Relaxed structures: HfTi3O8

In HfTi3O8, one O atom in 24 (site 2 of 3) was replaced by N or Cl. All runs used one cell of 36 atoms, in which the atoms and the lattice relaxed.

N substituting for O (site 2 of 3) in HfTi3O8 (C222), 1 in 24, spin-polarized, relaxed in PBEsol (VASP):
36
Lattice="-7.6262 0.0068 0 -1.9116 5.7611 -4.9142 1.9116 -5.7611 -4.9142" pbc="T T T"
Hf 0 0 -9.817
O -3.813 0.003 -7.788
N 0 0 -7.603
Ti 0.033 -1.951 -7.358
Ti -3.824 -1.882 -7.384
Ti -3.802 1.888 -7.384
Ti -7.659 1.958 -7.358
O -5.722 -1.857 -6.995
O -1.898 -1.876 -7.007
O -5.728 1.883 -7.007
O -1.905 1.863 -6.995
O 0.07 -2.037 -5.368
O -3.874 -1.917 -5.403
O -3.753 1.924 -5.403
O -7.696 2.044 -5.368
Ti -5.719 -1.912 -4.887
Hf -1.902 -1.929 -4.911
Hf -5.724 1.936 -4.911
Ti -1.907 1.919 -4.887
O -5.738 -0.036 -4.456
O -1.888 0.042 -4.456
O -1.931 -3.907 -4.447
O -5.683 -3.777 -4.432
O -1.943 3.784 -4.432
O -5.695 3.914 -4.447
O -5.715 -1.873 -2.895
O -1.911 1.88 -2.895
O -1.905 -1.935 -2.828
O -5.721 1.942 -2.828
Ti -5.707 -0.005 -2.468
Ti -1.919 0.011 -2.468
O -3.813 0.003 -2.053
O 0 0 -2.086
O -5.665 -0.03 -0.478
O -1.961 0.036 -0.478
Ti -3.813 0.003 -0.014

Cl substituting for O (site 2 of 3) in HfTi3O8 (C222), 1 in 24, spin-polarized, relaxed in PBEsol (VASP):
36
Lattice="-7.6541 0.0078 0 -1.9193 5.9076 -4.8606 1.9193 -5.9076 -4.8606" pbc="T T T"
Ti -3.827 0.004 -9.689
O -3.827 0.004 -7.681
Ti 0.005 -2.372 -7.288
Ti -3.832 -1.942 -7.331
Ti -3.822 1.95 -7.331
Ti -7.659 2.38 -7.288
Cl 0 0 -7.201
O -1.919 -2.141 -6.952
O -5.735 2.149 -6.952
O -5.732 -2.108 -6.902
O -1.922 2.116 -6.902
O 0.062 -2.166 -5.31
O -3.884 -1.896 -5.326
O -3.77 1.904 -5.326
O -7.716 2.174 -5.31
Hf -1.911 -1.986 -4.877
Ti -5.739 -1.922 -4.923
Ti -1.915 1.929 -4.923
Hf -5.743 1.994 -4.877
O -5.818 -0.017 -4.483
O -1.836 0.025 -4.483
O -1.934 -4.002 -4.41
O -5.72 4.01 -4.41
O -5.706 -3.881 -4.326
O -1.948 3.889 -4.326
O -5.743 -1.796 -2.878
O -1.911 1.804 -2.878
O -1.906 -1.971 -2.81
O -5.748 1.979 -2.81
Ti -1.945 -0.107 -2.454
Ti -5.709 0.115 -2.454
O -3.827 0.004 -2.049
O 0 0 -2.035
O -5.682 0.002 -0.453
O -1.972 0.006 -0.453
Hf 0 0 -0.019

Cl substituting for O (site 2 of 3) in HfTi3O8 (C222), 1 in 24, spin-polarized, relaxed in r2SCAN (VASP):
36
Lattice="-7.6797 0.0078 0 -1.9257 5.9281 -4.8766 1.9257 -5.9281 -4.8766" pbc="T T T"
Ti -3.84 0.004 -9.722
O -3.84 0.004 -7.71
Ti -3.843 -1.952 -7.353
Ti -3.837 1.959 -7.353
Ti 0.004 -2.379 -7.311
Ti -7.683 2.387 -7.311
Cl 0 0 -7.229
O -1.924 -2.15 -6.968
O -5.756 2.158 -6.968
O -5.754 -2.116 -6.92
O -1.926 2.124 -6.92
O 0.058 -2.178 -5.323
O -3.894 -1.902 -5.342
O -3.785 1.91 -5.342
O -7.737 2.186 -5.323
Hf -1.918 -1.995 -4.892
Ti -5.76 -1.93 -4.941
Ti -1.92 1.938 -4.941
Hf -5.761 2.002 -4.892
O -5.838 -0.014 -4.499
O -1.842 0.022 -4.499
O -1.945 -4.014 -4.424
O -5.735 4.022 -4.424
O -5.722 -3.897 -4.342
O -1.958 3.905 -4.342
O -5.762 -1.804 -2.893
O -1.917 1.812 -2.893
O -1.912 -1.978 -2.824
O -5.767 1.985 -2.824
Ti -1.952 -0.105 -2.465
Ti -5.728 0.112 -2.465
O -3.84 0.004 -2.054
O 0 0 -2.038
O -5.704 0 -0.454
O -1.976 0.008 -0.454
Hf 0 0 -0.025
